Relaxed structures: Mo2SeS3

A uniaxial stress strained a sheet of Mo2SeS3 along a shortest lattice vector. Positive strain is tensile. The atoms and the rest of the lattice relaxed, so that the only stress is the imposed one.

A sheet of Mo2SeS3, -2.4% uniaxial strain along a shortest lattice vector, relaxed in PBEsol (VASP):
6
Lattice="3.0952 0 0 0 5.5167 0 0 0 16.2825" pbc="T T F"
S 1.548 0.913 6.495
S 0 3.669 6.523
Mo 0 1.828 8.062
Mo 1.548 4.613 8.062
S 1.548 0.912 9.617
Se 0 3.669 9.788

A sheet of Mo2SeS3, -1.2% uniaxial strain along a shortest lattice vector, relaxed in PBEsol (VASP):
6
Lattice="3.1333 0 0 0 5.5025 0 0 0 16.2825" pbc="T T F"
S 1.567 0.912 6.5
S 0 3.662 6.529
Mo 0 1.82 8.062
Mo 1.567 4.598 8.062
S 1.567 0.912 9.612
Se 0 3.661 9.782

A sheet of Mo2SeS3, +1.2% uniaxial strain along a shortest lattice vector, relaxed in PBEsol (VASP):
6
Lattice="3.2094 0 0 0 5.4728 0 0 0 16.2825" pbc="T T F"
S 1.605 0.911 6.51
S 0 3.645 6.539
Mo 0 1.803 8.062
Mo 1.605 4.567 8.062
S 1.605 0.91 9.601
Se 0 3.645 9.772

A sheet of Mo2SeS3, +2.4% uniaxial strain along a shortest lattice vector, relaxed in PBEsol (VASP):
6
Lattice="3.2475 0 0 0 5.4567 0 0 0 16.2825" pbc="T T F"
S 1.624 0.911 6.515
S 0 3.636 6.545
Mo 0 1.794 8.062
Mo 1.624 4.55 8.062
S 1.624 0.909 9.596
Se 0 3.636 9.767

A sheet of Mo2SeS3, +2.4% uniaxial strain along a shortest lattice vector, other dimensions held, relaxed in PBEsol (VASP):
6
Lattice="3.2475 0 0 0 5.488 0 0 0 16.2825" pbc="T T F"
S 1.624 0.915 6.517
S 0 3.656 6.548
Mo 0 1.805 8.062
Mo 1.624 4.578 8.062
S 1.624 0.914 9.593
Se 0 3.656 9.763
